Orthorhombic HfTi2CuAu2Al3 from first principles

This crystal was derived from HfTi2IrAu2Al3 (Amm2) by replacing Ir by Cu.

We optimised the atoms and lattice with plane-wave r2SCAN in our DFT code, keeping the symmetry. For comparison we relaxed it with PBEsol (our DFT code), the machine-learned potential SevenNet-0 and optB88-vdW (VASP).

Computing times, on virtual CPUs of a shared AMD EPYC server
Method | k-points | One run
r2SCAN (our DFT code) | 8×6×6 | 90 s on 1 CPU
PBEsol (our DFT code) | 8×6×6 | 82 s on 1 CPU
optB88-vdW (VASP) | 8×6×6 | not given
SevenNet-0 | n/a | under 1 s on 1 CPU
One run is the wall time to compute the 9-atom cell from scratch, at fixed geometry with those k-points, plus any analysis of its bands, orbitals and charges, which differs between methods.

The density of states is a broadened average over interpolated bands, and can be 20% or more from the value at the Fermi level itself. A review of the runs doubts the density of states from r2SCAN (our DFT code), as the average over energy may be far from the value at the Fermi level itself, and can even change the other way.

Property | r2SCAN | PBEsol | SevenNet-0 | optB88-vdW
Formation energy (eV/atom) | −0.480 | −0.453 | −0.508 | −0.442
Volume per atom (Å³) | 16.59 | 16.36 | 16.71 | 16.81
Bulk modulus (GPa) | n/a | 143 | 135 | n/a
Density of states at E_F (states/eV per atom) | 0.54 | 0.66 | n/a | 0.71
Shear modulus (GPa) | n/a | 64 | 17 | n/a
Debye temperature from elasticity (K) | n/a | 346 | 185 | n/a
Highest phonon at Γ (cm⁻¹) | n/a | 352 | 319 | n/a

It has no band gap in r2SCAN.

At 0 K, r2SCAN finds no imaginary vibration in a supercell of 108 atoms, though SevenNet-0 finds it unstable, with imaginary vibration in a supercell of 72 atoms (down to 46i cm⁻¹).

The crystal is orthorhombic (Amm2). Its primitive cell in extended XYZ format, in Å:
9
Lattice="3.8811 0 0 0 5.7958 3.3192 0 -5.7958 3.3192" pbc="T T T"
Al 1.941 0 4.315
Al 1.941 1.403 1.921
Al 1.941 -1.403 1.921
Ti 0 2.346 4.053
Ti 0 -2.346 4.053
Hf 0 0 6.636
Cu 0 0 2.754
Au 1.941 -3.826 2.702
Au 1.941 3.826 2.702